Relaxed structures: Hf3TaNb3C7

One point defect at a time was put into Hf3TaNb3C7: C vacancy (site 5 of 7); Nb vacancy (site 3 of 3). The perfect cell has 42 atoms. Its lattice was held, and the atoms relaxed.

A neutral C vacancy (site 5 of 7) in Hf3TaNb3C7 (Cm), 42-atom cell, relaxed in r2SCAN:
41
Lattice="0 -5.5633 0 -4.8179 -2.7816 0 -1.606 -0.9272 -18.3591" pbc="T T T"
C -4.822 -4.639 -17.043
C -1.606 -4.632 -17.044
C -3.208 -1.857 -17.044
Ta -3.212 -5.563 -15.815
Ta -4.817 -2.782 -15.815
Ta -1.607 -2.782 -15.722
C -4.816 -6.492 -14.512
C -1.606 -6.488 -14.512
C -3.214 -3.71 -14.513
Hf -3.281 -7.378 -13.189
Hf -1.606 -4.716 -13.189
Hf -4.749 -4.596 -13.189
C -3.212 -5.563 -11.827
C -4.818 -2.782 -11.827
Nb -4.679 -6.57 -10.49
Nb -1.606 -6.331 -10.49
Nb -3.35 -3.788 -10.49
C -3.215 -7.416 -9.263
C -4.815 -4.634 -9.264
C -1.606 -4.64 -9.263
Hf -3.212 -5.564 -7.851
Hf -4.818 -2.781 -7.851
Hf -1.606 -2.782 -7.944
C -4.815 -6.492 -6.531
C -1.606 -6.487 -6.531
C -3.215 -3.711 -6.532
Hf -4.821 -4.638 -5.202
Hf -1.606 -4.632 -5.195
Hf -3.208 -1.856 -5.195
C -3.212 -5.563 -3.823
C -4.818 -2.782 -3.823
C -1.605 -2.781 -3.831
Nb -4.816 -6.483 -2.533
Nb -3.219 -3.713 -2.532
Nb -1.599 -0.929 -2.533
C -4.818 -4.636 -1.267
C -1.606 -4.636 -1.259
C -3.212 -1.854 -1.259
Nb -3.231 -5.554 -0.001
Nb -1.588 -2.771 -0.003
Nb -0.001 -0.021 -0.001

A neutral C vacancy (site 5 of 7) in Hf3TaNb3C7 (Cm), 42-atom cell, relaxed in PBEsol:
41
Lattice="0 -5.525 0 -4.7848 -2.7625 0 -1.5949 -0.9208 -18.2433" pbc="T T T"
Nb -1.596 -0.937 -18.241
C -4.79 -4.607 -16.942
C -1.595 -4.599 -16.943
C -3.185 -1.844 -16.943
Ta -3.19 -5.525 -15.712
Ta -4.784 -2.763 -15.712
Ta -1.596 -2.763 -15.631
C -4.782 -6.448 -14.418
C -1.595 -6.442 -14.418
C -3.194 -3.686 -14.419
Hf -3.254 -7.33 -13.105
Hf -1.595 -4.679 -13.105
Hf -4.721 -4.567 -13.105
C -3.19 -5.525 -11.746
C -4.785 -2.763 -11.746
Nb -4.655 -6.52 -10.425
Nb -1.595 -6.296 -10.425
Nb -3.319 -3.758 -10.424
C -3.192 -7.365 -9.208
C -4.782 -4.603 -9.208
C -1.595 -4.607 -9.208
Hf -1.594 -2.762 -7.887
Hf -3.19 -5.525 -7.805
Hf -4.785 -2.762 -7.805
C -4.783 -6.447 -6.49
C -1.595 -6.443 -6.49
C -3.192 -3.685 -6.491
Hf -4.787 -4.606 -5.166
Hf -1.595 -4.601 -5.161
Hf -3.187 -1.843 -5.161
C -3.19 -5.525 -3.796
C -4.785 -2.763 -3.796
C -1.594 -2.762 -3.803
Nb -4.783 -6.441 -2.519
Nb -3.195 -3.686 -2.518
Nb -1.59 -0.922 -2.519
C -4.785 -4.604 -1.26
C -1.595 -4.604 -1.253
C -3.189 -1.842 -1.253
Nb -3.205 -5.518 0.002
Nb -1.581 -2.754 0

A neutral Nb vacancy (site 3 of 3) in Hf3TaNb3C7 (Cm), 42-atom cell, relaxed in r2SCAN:
41
Lattice="0 -5.5633 0 -4.8179 -2.7816 0 -1.606 -0.9272 -18.3591" pbc="T T T"
Nb -4.818 -6.488 -18.356
Nb -6.422 -3.71 -18.356
C -4.816 -4.635 -17.035
C -1.608 -4.635 -17.036
C -3.212 -1.857 -17.036
Ta -4.825 -8.341 -15.776
Ta -3.212 -5.571 -15.776
Ta -1.6 -2.778 -15.776
C -4.818 -6.49 -14.536
C -3.212 -3.709 -14.531
C -1.606 -0.927 -14.536
Hf -4.784 -4.616 -13.071
Hf -1.64 -4.616 -13.071
Hf -3.212 -1.894 -13.071
C -4.896 -8.3 -11.852
C -3.212 -5.654 -11.852
C -1.528 -2.736 -11.853
Nb -4.818 -6.491 -10.5
Nb -1.606 -6.49 -10.5
C -3.213 -7.316 -9.224
C -4.907 -4.687 -9.224
C -1.518 -4.688 -9.224
Hf -3.212 -5.532 -7.934
Hf -4.791 -2.797 -7.934
Hf -1.633 -2.797 -7.933
C -3.212 -3.709 -6.556
C -4.818 -6.49 -6.53
C -1.606 -0.928 -6.53
Hf -3.212 -7.406 -5.219
Hf -4.828 -4.642 -5.219
Hf -1.596 -4.642 -5.219
C -3.212 -5.561 -3.833
C -4.816 -2.783 -3.833
C -1.608 -2.783 -3.832
Nb -4.816 -6.491 -2.532
Nb -1.605 -6.489 -2.532
Nb -3.212 -3.709 -2.545
C -3.213 -7.417 -1.273
C -4.816 -4.635 -1.273
C -1.606 -4.637 -1.273
Nb -1.609 -2.783 -0.006

A neutral Nb vacancy (site 3 of 3) in Hf3TaNb3C7 (Cm), 42-atom cell, relaxed in PBEsol:
41
Lattice="0 -5.525 0 -4.7848 -2.7625 0 -1.5949 -0.9208 -18.2433" pbc="T T T"
Nb -4.785 -6.446 -18.236
Nb -1.595 -0.922 -18.236
C -4.782 -4.603 -16.933
C -1.597 -4.603 -16.933
C -3.19 -1.844 -16.933
Ta -4.791 -8.283 -15.676
Ta -3.189 -5.532 -15.676
Ta -1.59 -2.76 -15.676
C -4.785 -6.446 -14.431
C -3.19 -3.684 -14.43
C -1.595 -0.921 -14.431
Hf -4.754 -4.587 -13.002
Hf -1.625 -4.586 -13.001
Hf -3.19 -1.877 -13.001
C -4.849 -8.25 -11.76
C -3.19 -5.6 -11.76
C -1.531 -2.725 -11.761
Nb -4.785 -6.446 -10.442
Nb -1.595 -6.445 -10.442
C -3.19 -7.285 -9.175
C -4.856 -4.645 -9.175
C -1.524 -4.645 -9.175
Hf -3.19 -5.498 -7.882
Hf -4.761 -2.776 -7.882
Hf -1.618 -2.776 -7.881
C -4.785 -6.446 -6.497
C -3.19 -3.683 -6.517
C -1.595 -0.921 -6.497
Hf -3.19 -7.357 -5.181
Hf -4.793 -4.609 -5.182
Hf -1.587 -4.609 -5.181
C -3.19 -5.523 -3.808
C -4.783 -2.764 -3.808
C -1.596 -2.763 -3.807
Nb -4.783 -6.446 -2.52
Nb -1.594 -6.444 -2.52
Nb -3.19 -3.684 -2.526
C -3.191 -7.367 -1.264
C -4.783 -4.603 -1.264
C -1.595 -4.605 -1.264
Nb -1.595 -2.763 -0.001
